Relaxed structures: GeO2

In GeO2, one Ge atom in 8 was replaced by Nb or In. All runs used one cell of 24 atoms, in which the atoms and the lattice relaxed.

GeO2 (P41212), relaxed in vdW-DF3-opt1 (Quantum ESPRESSO):
{"group": "P4_12_12", "cell": {"a": 4.871, "c": 7.069}, "sites": [["Ge", "4a", 0.1655, 0.8345, 0.75], ["O", "8b", 0.1886, 0.2228, 0.285]]}

GeO2 (P41212), relaxed in r2SCAN+D3(BJ) (our DFT code):
{"group": "P4_12_12", "cell": {"a": 4.925, "c": 7.036}, "sites": [["Ge", "4a", 0.1697, 0.8303, 0.75], ["O", "8b", 0.1757, 0.2244, 0.2896]]}

Nb substituting for Ge in GeO2 (P41212), 1 in 8, relaxed in r2SCAN (our DFT code):
{"group": "C2", "cell": {"a": 15.974, "b": 7.261, "c": 7.262, "beta": 116.15}, "sites": [["Ge", "2b", 0, 0.3263, 0.5], ["Ge", "4c", 0.1257, 0.482, 0.9364], ["Ge", "4c", 0.1322, 0.0124, 0.4728], ["Ge", "4c", 0.2495, 0.6769, 0.7476], ["Nb", "2a", 0, 0.8304, 0], ["O", "4c", 0.0191, 0.4627, 0.7143], ["O", "4c", 0.0325, 0.9735, 0.2367], ["O", "4c", 0.1028, 0.6822, 0.05], ["O", "4c", 0.1039, 0.1996, 0.5853], ["O", "4c", 0.1459, 0.294, 0.1026], ["O", "4c", 0.151, 0.8187, 0.63], ["O", "4c", 0.2263, 0.5195, 0.9029], ["O", "4c", 0.2325, 0.05, 0.4386]]}

Nb substituting for Ge in GeO2 (P41212), 1 in 8, relaxed in PBEsol (our DFT code):
{"group": "C2", "cell": {"a": 16.172, "b": 7.303, "c": 7.298, "beta": 115.99}, "sites": [["Ge", "2b", 0, 0.3237, 0.5], ["Ge", "4c", 0.1265, 0.4808, 0.9328], ["Ge", "4c", 0.1332, 0.0126, 0.4715], ["Ge", "4c", 0.2493, 0.6804, 0.7468], ["Nb", "2a", 0, 0.8262, 0], ["O", "4c", 0.0197, 0.4611, 0.7145], ["O", "4c", 0.0353, 0.9697, 0.2329], ["O", "4c", 0.1002, 0.682, 0.042], ["O", "4c", 0.1036, 0.1984, 0.5838], ["O", "4c", 0.1465, 0.2977, 0.105], ["O", "4c", 0.1501, 0.8187, 0.6278], ["O", "4c", 0.2274, 0.5225, 0.9049], ["O", "4c", 0.2333, 0.0512, 0.4395]]}

Nb substituting for Ge in GeO2 (P41212), 1 in 8, relaxed in vdW-DF3-opt1 (Quantum ESPRESSO):
{"group": "C2", "cell": {"a": 15.728, "b": 7.084, "c": 7.102, "beta": 115.79}, "sites": [["Ge", "2b", 0, 0.34, 0.5], ["Ge", "4c", 0.1261, 0.4804, 0.9474], ["Ge", "4c", 0.1323, 0.0121, 0.4841], ["Ge", "4c", 0.2489, 0.6663, 0.746], ["Nb", "2a", 0, 0.8405, 0], ["O", "4c", 0.0156, 0.4789, 0.7208], ["O", "4c", 0.0281, 0.9853, 0.2404], ["O", "4c", 0.106, 0.6918, 0.0667], ["O", "4c", 0.1078, 0.2112, 0.6017], ["O", "4c", 0.1413, 0.2858, 0.116], ["O", "4c", 0.145, 0.8069, 0.6367], ["O", "4c", 0.2324, 0.5094, 0.9228], ["O", "4c", 0.237, 0.0316, 0.4506]]}

Nb substituting for Ge in GeO2 (P41212), 1 in 8, relaxed in r2SCAN+D3(BJ) (our DFT code):
{"group": "C2", "cell": {"a": 15.716, "b": 7.156, "c": 7.17, "beta": 116.12}, "sites": [["Ge", "2b", 0, 0.3328, 0.5], ["Ge", "4c", 0.1252, 0.482, 0.9425], ["Ge", "4c", 0.1319, 0.012, 0.4785], ["Ge", "4c", 0.2496, 0.6706, 0.7477], ["Nb", "2a", 0, 0.8377, 0], ["O", "4c", 0.017, 0.47, 0.7162], ["O", "4c", 0.0293, 0.9805, 0.2405], ["O", "4c", 0.1053, 0.6866, 0.0599], ["O", "4c", 0.106, 0.2047, 0.5933], ["O", "4c", 0.1433, 0.2889, 0.1065], ["O", "4c", 0.1491, 0.814, 0.6342], ["O", "4c", 0.2284, 0.5135, 0.9102], ["O", "4c", 0.2343, 0.0419, 0.4434]]}

In substituting for Ge in GeO2 (P41212), 1 in 8, spin-polarized, relaxed in r2SCAN (our DFT code):
{"group": "C2", "cell": {"a": 15.229, "b": 7.138, "c": 7.292, "beta": 114.76}, "sites": [["Ge", "2b", 0, 0.3248, 0.5], ["Ge", "4c", 0.1132, 0.4777, 0.9336], ["Ge", "4c", 0.1307, 0.0106, 0.4776], ["Ge", "4c", 0.2458, 0.173, 0.234], ["In", "2a", 0, 0.8959, 0], ["O", "4c", 0.0118, 0.466, 0.7051], ["O", "4c", 0.0209, 0.9828, 0.2728], ["O", "4c", 0.0895, 0.6578, 0.0709], ["O", "4c", 0.1126, 0.2128, 0.5937], ["O", "4c", 0.1328, 0.2706, 0.0778], ["O", "4c", 0.16, 0.8301, 0.6548], ["O", "4c", 0.2231, 0.5251, 0.9206], ["O", "4c", 0.2291, 0.0333, 0.4132]]}

In substituting for Ge in GeO2 (P41212), 1 in 8, spin-polarized, relaxed in PBEsol (our DFT code):
{"group": "C2", "cell": {"a": 16.192, "b": 7.091, "c": 7.21, "beta": 115.84}, "sites": [["Ge", "2b", 0, 0.33, 0.5], ["Ge", "4c", 0.1273, 0.4848, 0.9361], ["Ge", "4c", 0.1293, 0.0131, 0.4703], ["Ge", "4c", 0.248, 0.1742, 0.251], ["In", "2a", 0, 0.8207, 0], ["O", "4c", 0.0207, 0.4747, 0.7156], ["O", "4c", 0.0271, 0.9792, 0.253], ["O", "4c", 0.1057, 0.2119, 0.587], ["O", "4c", 0.12, 0.6765, 0.0805], ["O", "4c", 0.143, 0.2805, 0.0882], ["O", "4c", 0.1563, 0.8235, 0.6456], ["O", "4c", 0.2263, 0.5053, 0.895], ["O", "4c", 0.2308, 0.0509, 0.4419]]}

In substituting for Ge in GeO2 (P41212), 1 in 8, spin-polarized, relaxed in r2SCAN+D3(BJ) (our DFT code):
{"group": "C2", "cell": {"a": 15.041, "b": 6.499, "c": 7.397, "beta": 114.99}, "sites": [["Ge", "2b", 0, 0.3374, 0.5], ["Ge", "4c", 0.109, 0.4884, 0.9339], ["Ge", "4c", 0.1288, 0.0021, 0.4793], ["Ge", "4c", 0.2415, 0.1486, 0.2239], ["In", "2a", 0, 0.965, 0], ["O", "4c", 0.0088, 0.4866, 0.7043], ["O", "4c", 0.0151, 0.9899, 0.2815], ["O", "4c", 0.0884, 0.6858, 0.0721], ["O", "4c", 0.1177, 0.2285, 0.5972], ["O", "4c", 0.1224, 0.2513, 0.0719], ["O", "4c", 0.1601, 0.8118, 0.6613], ["O", "4c", 0.2247, 0.0003, 0.4026], ["O", "4c", 0.2264, 0.5056, 0.9392]]}
